Magnetic moments of Dy4Cr3Si6 (R-3m)

The starting structure is that of Sm4Fe3B6 (R-3m), with Sm replaced by Dy, Fe replaced by Cr, and B replaced by Si.

Method
VASP relaxed the atoms and the lattice in PBE, with PBE PAW potentials (Si, Cr_pv, Dy_3), a 520 eV cutoff, Gaussian smearing of 0.1 eV and 5×5×5 k-points along the computed cell's own vectors. The spins are collinear and spin–orbit coupling is left out, so no moment has an orbital part. An atom's moment is the part within a sphere round it, so the atoms' moments needn't add up to the cell's. In a test, such moments on V to Ni lay typically 0.2 to 0.4 μB from measured ordered moments. In a test, a search of spin orders like the one below ended with antiparallel spins for three in four known antiferromagnets, and with parallel ones for seven in eight ferromagnets.

Computing times, on virtual CPUs of a shared Intel Xeon server
Method | k-points | Work | Runs | Total CPU time
PBE (VASP) | 5×5×5 | 1 cell of 26 atoms, relaxed | 10 | 19 h
A total includes any relaxation, mostly from another method's geometry, and further runs for band edges, spin states, other properties or references, whose cells and meshes can differ.

A machine-learned potential finds that the relaxed structure, once disturbed, distorts and gains about 342 meV per atom or more. The atoms moved far, or the cell changed much in shape, as it relaxed. So its bonds may not be those of the starting structure. The 4f electrons of Dy are frozen in the core, as in Dy³⁺, so no computed moment includes theirs. By Hund's rules the free ion has 10 μB, from spin and orbit together, and a crystal's field can lower that. The PBE formation energy is against the pure elements, each relaxed by the same method, and has no fitted corrections. In a test on known compounds, such values lay typically 0.05 eV per atom from measured enthalpies, and over 0.18 in one case of ten.

Results
Net spin moment of the 26-atom cell, without the 4f electrons of Dy: PBE gives 0.00 μB
Formation energy: PBE gives 0.126 eV/atom
Volume: PBE gives 22.09 Å³ per atom

In PBE the state given has antiparallel spins that cancel, and no gap or one of under 0.1 eV. Its spins started with sizes of 3 μB on Cr. The cell was doubled to hold this order. The crystal was first relaxed from a start with parallel spins, and two other patterns of signs were then tried at that geometry. The lower lay 17 meV per atom of Cr below the first state, so it was relaxed in its turn and is the one given. The first had antiparallel spins that don't cancel, with a net moment of 2.04 μB for this cell. An order that wasn't tried may lie lower. The relaxation kept the symmetry of the atoms and their starting spins. Any distortions of under 0.02 Å were then averaged out.

As the formation energy is positive, the crystal is unstable against its elements in this method.

Structure
The crystal is trigonal (R-3m). Its 26-atom cell in extended XYZ format, in Å:
26
Lattice="6.7379 0 0 -3.369 -5.8352 0 0 -3.8902 -14.6071" pbc="T T T"
Si -1.12 -5.835 -10.955
Si 2.245 -7.783 -10.955
Si 2.245 -3.888 -10.955
Si 4.493 -3.888 -10.955
Si -2.245 -7.783 -10.955
Si 1.12 -5.835 -10.955
Si 2.249 -3.89 -3.652
Si -1.124 -5.838 -3.652
Si 5.614 -1.943 -3.652
Si 1.124 -1.943 -3.652
Si 1.124 -5.838 -3.652
Si 4.489 -3.89 -3.652
Cr 0 0 0
Cr 0 -7.78 -9.83
Cr 0 -3.89 -12.08
Cr 3.369 -1.945 -7.304
Cr 3.369 -5.835 -2.527
Cr 3.369 -1.945 -4.777
Dy 0 -7.78 -12.953
Dy 0 -3.89 -8.958
Dy 3.369 -5.835 -9.061
Dy 3.369 -5.835 -12.849
Dy 3.369 -5.835 -5.649
Dy 3.369 -1.945 -1.654
Dy 0 -3.89 -1.758
Dy 0 -3.89 -5.546

Spin moments in μB, without the 4f electrons of Dy, in the same order of atoms:
PBE: 0.00 0.00 0.00 0.00 0.00 0.00 0.00 0.00 0.00 0.00 0.00 0.00 3.61 1.84 −1.84 −3.61 −1.84 1.84 −0.18 0.18 0.16 −0.16 0.18 −0.18 −0.16 0.16